Relaxed structures: AgInGeS4

In AgInGeS4, one In atom in 5 was replaced by Zn, Sn or Hg. All runs used one cell of 35 atoms, in which the atoms and the lattice relaxed.

AgInGeS4 (I-4), relaxed in r2SCAN:
{"group": "I-4", "cell": {"a": 5.914, "c": 9.939}, "sites": [["Ag", "2a", 0, 0, 0], ["Ge", "2d", 0, 0.5, 0.75], ["In", "2b", 0, 0, 0.5], ["S", "8g", 0.2269, 0.7364, 0.6401]]}

Zn substituting for In in AgInGeS4 (I-4), 1 in 5, relaxed in r2SCAN:
{"group": "I-4", "cell": {"a": 13.222, "c": 9.782}, "sites": [["Ag", "2a", 0, 0, 0], ["Ag", "8g", 0.0992, 0.7026, 0.5111], ["Ge", "2c", 0, 0.5, 0.25], ["Ge", "8g", 0.0994, 0.1952, 0.7448], ["In", "8g", 0.1002, 0.7013, 0.9982], ["S", "8g", 0.0343, 0.8565, 0.6311], ["S", "8g", 0.0477, 0.3623, 0.3638], ["S", "8g", 0.0515, 0.3347, 0.8566], ["S", "8g", 0.0585, 0.8497, 0.1416], ["S", "8g", 0.24, 0.247, 0.639], ["Zn", "2b", 0, 0, 0.5]]}

Zn substituting for In in AgInGeS4 (I-4), 1 in 5, relaxed in PBEsol:
{"group": "I-4", "cell": {"a": 12.922, "c": 9.86}, "sites": [["Ag", "2a", 0, 0, 0], ["Ag", "8g", 0.0992, 0.7022, 0.5086], ["Ge", "2c", 0, 0.5, 0.25], ["Ge", "8g", 0.0997, 0.1951, 0.7448], ["In", "8g", 0.0998, 0.7018, 0.9976], ["S", "8g", 0.0384, 0.8562, 0.6315], ["S", "8g", 0.0477, 0.3577, 0.3624], ["S", "8g", 0.0523, 0.3394, 0.8548], ["S", "8g", 0.0532, 0.8502, 0.1434], ["S", "8g", 0.2453, 0.2466, 0.6409], ["Zn", "2b", 0, 0, 0.5]]}

Sn substituting for In in AgInGeS4 (I-4), 1 in 5, spin-polarized, relaxed in r2SCAN:
{"group": "I-4", "cell": {"a": 13.264, "c": 9.991}, "sites": [["Ag", "2a", 0, 0, 0], ["Ag", "8g", 0.0982, 0.7034, 0.4951], ["Ge", "2c", 0, 0.5, 0.25], ["Ge", "8g", 0.0985, 0.2044, 0.7545], ["In", "8g", 0.1001, 0.6994, 0.0016], ["S", "8g", 0.0408, 0.8439, 0.6489], ["S", "8g", 0.0497, 0.3617, 0.3574], ["S", "8g", 0.0522, 0.3412, 0.8674], ["S", "8g", 0.0655, 0.852, 0.1386], ["S", "8g", 0.2348, 0.2498, 0.6397], ["Sn", "2b", 0, 0, 0.5]]}

Sn substituting for In in AgInGeS4 (I-4), 1 in 5, spin-polarized, relaxed in PBEsol:
{"group": "I-4", "cell": {"a": 12.957, "c": 10.061}, "sites": [["Ag", "2a", 0, 0, 0], ["Ag", "8g", 0.0981, 0.7034, 0.496], ["Ge", "2c", 0, 0.5, 0.25], ["Ge", "8g", 0.0984, 0.2044, 0.7544], ["In", "8g", 0.1002, 0.6994, 0.0016], ["S", "8g", 0.0457, 0.8434, 0.6501], ["S", "8g", 0.049, 0.3567, 0.356], ["S", "8g", 0.0526, 0.3462, 0.8655], ["S", "8g", 0.0606, 0.8527, 0.1402], ["S", "8g", 0.2397, 0.2489, 0.6412], ["Sn", "2b", 0, 0, 0.5]]}

Hg substituting for In in AgInGeS4 (I-4), 1 in 5, relaxed in r2SCAN:
{"group": "I-4", "cell": {"a": 13.283, "c": 9.869}, "sites": [["Ag", "2a", 0, 0, 0], ["Ag", "8g", 0.0965, 0.7038, 0.5013], ["Ge", "2c", 0, 0.5, 0.25], ["Ge", "8g", 0.097, 0.201, 0.7511], ["Hg", "2b", 0, 0, 0.5], ["In", "8g", 0.1007, 0.7006, 0], ["S", "8g", 0.0411, 0.8473, 0.6465], ["S", "8g", 0.0491, 0.362, 0.3596], ["S", "8g", 0.0525, 0.3385, 0.8662], ["S", "8g", 0.0634, 0.8515, 0.1392], ["S", "8g", 0.2352, 0.2473, 0.6384]]}

Hg substituting for In in AgInGeS4 (I-4), 1 in 5, relaxed in PBEsol:
{"group": "I-4", "cell": {"a": 12.963, "c": 9.956}, "sites": [["Ag", "2a", 0, 0, 0], ["Ag", "8g", 0.0972, 0.7032, 0.5013], ["Ge", "2c", 0, 0.5, 0.25], ["Ge", "8g", 0.0969, 0.2008, 0.7506], ["Hg", "2b", 0, 0, 0.5], ["In", "8g", 0.1008, 0.7006, 0.9998], ["S", "8g", 0.0456, 0.8475, 0.6466], ["S", "8g", 0.0485, 0.3571, 0.3583], ["S", "8g", 0.0524, 0.3435, 0.8631], ["S", "8g", 0.0584, 0.852, 0.1409], ["S", "8g", 0.2405, 0.2466, 0.6405]]}
